Relaxed structures: CaLaPt2Ni6B2

One point defect at a time was put into CaLaPt2Ni6B2: B vacancy; Ni vacancy; B-on-Pt antisite. The perfect cell has 36 atoms. Its lattice was held, and the atoms relaxed.

A neutral B vacancy in CaLaPt2Ni6B2 (P6/mmm), 36-atom cell, relaxed in r2SCAN:
{"group": "R32", "cell": {"a": 8.925, "c": 21.08}, "sites": [["B", "6c", 0, 0, 0.166], ["B", "9e", 0, 0.3217, 0.5], ["Ca", "9e", 0, 0.6695, 0.5], ["La", "9d", 0, 0.6701, 0], ["Ni", "18f", 0.0002, 0.1626, 0.5651], ["Ni", "18f", 0.0008, 0.1685, 0.2289], ["Ni", "18f", 0.001, 0.1688, 0.1036], ["Pt", "3a", 0, 0, 0], ["Pt", "6c", 0, 0, 0.3323], ["Pt", "9d", 0, 0.3389, 0]]}

A neutral B vacancy in CaLaPt2Ni6B2 (P6/mmm), 36-atom cell, relaxed in PBEsol:
{"group": "R32", "cell": {"a": 8.863, "c": 20.985}, "sites": [["B", "6c", 0, 0, 0.166], ["B", "9e", 0, 0.3229, 0.5], ["Ca", "9e", 0, 0.6688, 0.5], ["La", "9d", 0, 0.6698, 0], ["Ni", "18f", 0.0002, 0.1624, 0.5649], ["Ni", "18f", 0.0009, 0.1683, 0.2295], ["Ni", "18f", 0.001, 0.1687, 0.103], ["Pt", "3a", 0, 0, 0], ["Pt", "6c", 0, 0, 0.3326], ["Pt", "9d", 0, 0.3387, 0]]}

A neutral Ni vacancy in CaLaPt2Ni6B2 (P6/mmm), 36-atom cell, relaxed in r2SCAN:
35
Lattice="5.1528 0 7.0266 -2.5764 4.4624 7.0266 -2.5764 -4.4624 7.0266" pbc="T T T"
La 0.013 0 3.536
Ni -1.298 -2.254 5.692
Ni 2.592 0 5.67
Ni -1.298 2.254 5.692
B 0.001 -2.948 7.025
B 2.587 -1.476 7.015
Ca 0.001 0 7.014
B 2.587 1.476 7.015
B 0.001 2.948 7.025
Ni 1.26 -2.177 8.348
Ni 1.26 2.177 8.348
Ni -1.259 -2.182 8.352
Ni -2.618 0 8.356
Ni 2.62 0 8.362
Ni -1.259 2.182 8.352
Pt -0.003 -2.965 10.497
Pt -2.577 -1.49 10.532
Pt 2.582 -1.492 10.532
Pt -2.577 1.49 10.532
Pt 2.582 1.492 10.532
Pt -0.003 2.965 10.497
La 0.007 0 10.576
Ni -1.278 -2.209 12.714
Ni 1.286 -2.233 12.711
Ni -2.579 0 12.714
Ni 2.56 0 12.715
Ni -1.278 2.209 12.714
Ni 1.286 2.233 12.711
B 2.564 -1.487 14.044
B 2.564 1.487 14.044
Ca -5.072 0 14.127
Ca -0.086 0 14.138
Ni 1.287 -2.235 15.385
Ni 1.287 2.235 15.385
La -0.016 0 17.623

A neutral Ni vacancy in CaLaPt2Ni6B2 (P6/mmm), 36-atom cell, relaxed in PBEsol:
35
Lattice="5.117 0 6.9951 -2.5585 4.4314 6.9951 -2.5585 -4.4314 6.9951" pbc="T T T"
La 0.005 0 3.522
Ni 2.572 0 5.636
Ni -1.286 -2.24 5.659
Ni -1.286 2.24 5.659
B 0.002 -2.942 7
B 2.567 -1.466 6.985
Ca 0.002 0 6.983
B 2.567 1.466 6.985
B 0.002 2.942 7
Ni -1.252 -2.171 8.324
Ni 1.252 -2.167 8.322
Ni -2.596 0 8.327
Ni 2.598 0 8.336
Ni -1.252 2.171 8.324
Ni 1.252 2.167 8.322
Pt -0.004 -2.955 10.449
Pt -0.004 2.955 10.449
Pt -2.556 -1.48 10.486
Pt 2.561 -1.484 10.487
La 0.007 0 10.522
Pt -2.556 1.48 10.486
Pt 2.561 1.484 10.487
Ni -1.27 -2.193 12.649
Ni 1.276 -2.218 12.643
Ni -2.56 0 12.645
Ni 2.544 0 12.649
Ni -1.27 2.193 12.649
Ni 1.276 2.218 12.643
B 2.547 -1.478 13.981
B 2.547 1.478 13.981
Ca -5.046 0 14.059
Ca -0.075 0 14.068
Ni 1.278 -2.219 15.328
Ni 1.278 2.219 15.328
La -0.011 0 17.54

A neutral B-on-Pt antisite in CaLaPt2Ni6B2 (P6/mmm), 36-atom cell, relaxed in r2SCAN:
{"group": "R3", "cell": {"a": 8.925, "c": 21.08}, "sites": [["B", "3a", 0, 0, 0.1273], ["B", "3a", 0, 0, 0.3328], ["B", "3a", 0, 0, 0.6679], ["B", "3a", 0, 0, 0.9986], ["B", "9b", 0.001, 0.338, 0], ["Ca", "9b", 0.0007, 0.6671, 0.3344], ["La", "9b", 0.0025, 0.6672, 0.8352], ["Ni", "9b", 0.0002, 0.1655, 0.0656], ["Ni", "9b", 0.0005, 0.1676, 0.2697], ["Ni", "9b", 0.0005, 0.1684, 0.9377], ["Ni", "9b", 0.0008, 0.1679, 0.7311], ["Ni", "9b", 0.1663, 0.0007, 0.6036], ["Ni", "9b", 0.1665, 0.0014, 0.3976], ["Pt", "3a", 0, 0, 0.5004], ["Pt", "3a", 0, 0, 0.8344], ["Pt", "9b", 0.0007, 0.3264, 0.1678]]}

A neutral B-on-Pt antisite in CaLaPt2Ni6B2 (P6/mmm), 36-atom cell, relaxed in PBEsol:
{"group": "R3", "cell": {"a": 8.863, "c": 20.985}, "sites": [["B", "3a", 0, 0, 0.0009], ["B", "3a", 0, 0, 0.3326], ["B", "3a", 0, 0, 0.4647], ["B", "3a", 0, 0, 0.6658], ["B", "9b", 0.002, 0.3375, 0.3332], ["Ca", "9b", 0.0004, 0.667, 0.6678], ["La", "9b", 0.0028, 0.667, 0.1685], ["Ni", "9b", 0.0001, 0.1667, 0.6018], ["Ni", "9b", 0.0004, 0.1649, 0.4], ["Ni", "9b", 0.0007, 0.1679, 0.2704], ["Ni", "9b", 0.0007, 0.1681, 0.0645], ["Ni", "9b", 0.1664, 0.0015, 0.7312], ["Ni", "9b", 0.1666, 0.0003, 0.9366], ["Pt", "3a", 0, 0, 0.1674], ["Pt", "3a", 0, 0, 0.8337], ["Pt", "9b", 0.0006, 0.3288, 0.5009]]}
